Relaxed structures: Li2LaAl

One point defect at a time was put into Li2LaAl: Li vacancy; La-on-Al antisite; La vacancy. The perfect cell has 32 atoms. Its lattice was held, and the atoms relaxed.

A neutral Li vacancy in Li2LaAl (Fm-3m), 32-atom cell, relaxed in PBE (VASP):
{"group": "F-43m", "cell": {"a": 13.965}, "sites": [["Al", "16e", 0.1258, 0.1258, 0.3742], ["Al", "16e", 0.1294, 0.1294, 0.8706], ["La", "16e", 0.1159, 0.1159, 0.1159], ["La", "16e", 0.1268, 0.1268, 0.6268], ["Li", "4b", 0, 0, 0.5], ["Li", "4c", 0.25, 0.25, 0.25], ["Li", "4d", 0.25, 0.25, 0.75], ["Li", "24f", 0, 0, 0.258], ["Li", "24g", 0.0053, 0.25, 0.25]]}

A neutral La-on-Al antisite in Li2LaAl (Fm-3m), 32-atom cell, relaxed in PBE (VASP):
{"group": "R3m", "cell": {"a": 9.875, "c": 24.188}, "sites": [["Al", "3a", 0, 0, 0.7496], ["Al", "9b", 0.167, 0.3339, 0.5847], ["Al", "9b", 0.1678, 0.3355, 0.0838], ["La", "3a", 0, 0, 0.2384], ["La", "3a", 0, 0, 0.4946], ["La", "3a", 0, 0, 0.9947], ["La", "9b", 0.1708, 0.3415, 0.3356], ["La", "9b", 0.1723, 0.3446, 0.8352], ["Li", "3a", 0, 0, 0.1098], ["Li", "3a", 0, 0, 0.375], ["Li", "3a", 0, 0, 0.6212], ["Li", "3a", 0, 0, 0.8703], ["Li", "9b", 0.0112, 0.5056, 0.629], ["Li", "9b", 0.1693, 0.3386, 0.71], ["Li", "9b", 0.1704, 0.3407, 0.4606], ["Li", "9b", 0.1817, 0.3635, 0.2082]]}

A neutral La vacancy in Li2LaAl (Fm-3m), 32-atom cell, relaxed in PBE (VASP):
{"group": "Fm-3m", "cell": {"a": 13.965}, "sites": [["Al", "8c", 0.25, 0.25, 0.25], ["Al", "24e", 0, 0, 0.2609], ["La", "4b", 0, 0, 0.5], ["La", "24d", 0, 0.25, 0.25], ["Li", "32f", 0.1026, 0.1026, 0.1026], ["Li", "32f", 0.1244, 0.1244, 0.3756]]}
